Y4Ga2Sn3Ge (Cm)

Y4Ga2Sn3Ge was built from Y2GaGe2 (Immm) by replacing 75% of the Ge by Sn in an ordered pattern.

Method
We optimised the atoms and lattice with plane-wave r2SCAN, keeping the symmetry. For comparison we relaxed it with the hybrid HSE06 and PBEsol.

Computing times, on virtual CPUs of a shared AMD EPYC server
Method | k-points | One run
r2SCAN | 7×7×5 | 4.6 min on 2 CPUs
PBEsol | 7×7×5 | 4.2 min on 1 CPU
r2SCAN (second run) | 7×7×5 | 3.1 min on 1 CPU
HSE06 | 7×7×5 | 2.7 min on 16 CPUs
HSEsol | 7×7×5 | 5 min on 16 CPUs
One run is the wall time to compute the 10-atom cell from scratch, at fixed geometry with those k-points, plus any analysis of its bands, orbitals and charges, which differs between methods.

HSE06 tends to make a metal's bands too wide and its moments too large, so a GGA is often nearer to measurement. The density of states is a broadened average over interpolated bands, and can be 20% or more from the value at the Fermi level itself.

Structure
The crystal is monoclinic (Cm). Its primitive cell in POSCAR format:
Y4Ga2Sn3Ge
1.0
-2.0638 3.3492 -4.4335
2.0638 -3.3492 -4.4335
-4.1384 -6.705 0
Ga Sn Ge Y
2 3 1 4
Direct
0.753 0.247 0.7592
0.2325 0.7675 0.2556
0.1477 0.8523 0.8587
0.6433 0.3567 0.3513
0.3651 0.6349 0.6472
0.8495 0.1505 0.1411
0.7302 0.7234 0.0036
0.2205 0.2185 0.4898
0.2766 0.2698 0.0036
0.7815 0.7795 0.4898

Stability
At 0 K, PBEsol finds no imaginary vibration at the zone centre, though the machine-learned potential MACE-MPA-0 finds it unstable, with imaginary vibration in a supercell of 80 atoms (down to 42i cm⁻¹). Its r2SCAN energy of mixing from Y2GaGe2 and Y2GaSn2 in the Immm structure is +18 meV/atom.

Properties
Property | Method and value
Formation energy (eV/atom) | r2SCAN gives −0.696, HSE06 gives −0.709, PBEsol gives −0.693
Volume per atom (Å³) | r2SCAN gives 24.56, HSE06 gives 24.51, PBEsol gives 23.77
Bulk modulus (GPa) | r2SCAN gives 70, PBEsol gives 72
Density of states within 0.4 eV of E_F (states/eV per atom) | r2SCAN gives 0.47, HSE06 gives 0.41, PBEsol gives 0.51
Shear modulus (GPa) | r2SCAN gives 34, PBEsol gives 34

It has no band gap in r2SCAN. It has none in HSE06 or HSEsol either.